Relaxed structures: Ta3NbO10

A uniaxial stress strained Ta3NbO10 along [001]. Positive strain is tensile. Indices refer to the conventional cell of the ordered crystal (Pm). The atoms and the rest of the lattice relaxed, so that the only stress is the imposed one.

Ta3NbO10 (Pm), +0.5% uniaxial strain along [001], relaxed in PBE (VASP):
{"group": "Pm", "cell": {"a": 6.849, "b": 3.885, "c": 7.774, "beta": 106.68}, "sites": [["Nb", "1a", 0.2142, 0, 0.4267], ["O", "1a", 0.1276, 0, 0.657], ["O", "1a", 0.1329, 0, 0.1597], ["O", "1a", 0.4994, 0, 0.4984], ["O", "1a", 0.5004, 0, 0.9963], ["O", "1a", 0.8639, 0, 0.3406], ["O", "1a", 0.8722, 0, 0.8431], ["O", "1b", 0.1976, 0.5, 0.4295], ["O", "1b", 0.2037, 0.5, 0.9281], ["O", "1b", 0.7904, 0.5, 0.575], ["O", "1b", 0.8006, 0.5, 0.0737], ["Ta", "1a", 0.208, 0, 0.9267], ["Ta", "1a", 0.7921, 0, 0.0728], ["Ta", "1a", 0.7972, 0, 0.5724]]}

Ta3NbO10 (Pm), +1% uniaxial strain along [001], relaxed in PBE (VASP):
{"group": "Pm", "cell": {"a": 6.838, "b": 3.883, "c": 7.813, "beta": 106.85}, "sites": [["Nb", "1a", 0.2136, 0, 0.4258], ["O", "1a", 0.1281, 0, 0.6576], ["O", "1a", 0.1336, 0, 0.1601], ["O", "1a", 0.4993, 0, 0.4972], ["O", "1a", 0.5004, 0, 0.9953], ["O", "1a", 0.8631, 0, 0.3403], ["O", "1a", 0.8713, 0, 0.8429], ["O", "1b", 0.1966, 0.5, 0.4306], ["O", "1b", 0.2029, 0.5, 0.9293], ["O", "1b", 0.7911, 0.5, 0.5756], ["O", "1b", 0.8018, 0.5, 0.0745], ["Ta", "1a", 0.2072, 0, 0.9261], ["Ta", "1a", 0.7927, 0, 0.0726], ["Ta", "1a", 0.7982, 0, 0.5721]]}

Ta3NbO10 (Pm), +1.5% uniaxial strain along [001], relaxed in PBE (VASP):
{"group": "Pm", "cell": {"a": 6.829, "b": 3.881, "c": 7.851, "beta": 107.04}, "sites": [["Nb", "1a", 0.213, 0, 0.4243], ["O", "1a", 0.1286, 0, 0.6584], ["O", "1a", 0.1341, 0, 0.1608], ["O", "1a", 0.4993, 0, 0.4948], ["O", "1a", 0.5003, 0, 0.9929], ["O", "1a", 0.8624, 0, 0.3402], ["O", "1a", 0.8706, 0, 0.8429], ["O", "1b", 0.1962, 0.5, 0.4326], ["O", "1b", 0.2023, 0.5, 0.9322], ["O", "1b", 0.792, 0.5, 0.5771], ["O", "1b", 0.8029, 0.5, 0.0762], ["Ta", "1a", 0.2063, 0, 0.9249], ["Ta", "1a", 0.7932, 0, 0.0717], ["Ta", "1a", 0.799, 0, 0.5711]]}

Ta3NbO10 (Pm), +1.5% uniaxial strain along [001], other dimensions held, relaxed in PBE (VASP):
{"group": "Pm", "cell": {"a": 6.871, "b": 3.887, "c": 7.851, "beta": 106.76}, "sites": [["Nb", "1a", 0.2146, 0, 0.4242], ["O", "1a", 0.127, 0, 0.6577], ["O", "1a", 0.1336, 0, 0.1604], ["O", "1a", 0.4993, 0, 0.4947], ["O", "1a", 0.5002, 0, 0.993], ["O", "1a", 0.8624, 0, 0.3406], ["O", "1a", 0.8721, 0, 0.8439], ["O", "1b", 0.1973, 0.5, 0.4321], ["O", "1b", 0.2036, 0.5, 0.9311], ["O", "1b", 0.7906, 0.5, 0.578], ["O", "1b", 0.8017, 0.5, 0.0767], ["Ta", "1a", 0.2069, 0, 0.9248], ["Ta", "1a", 0.7919, 0, 0.0716], ["Ta", "1a", 0.7988, 0, 0.5712]]}
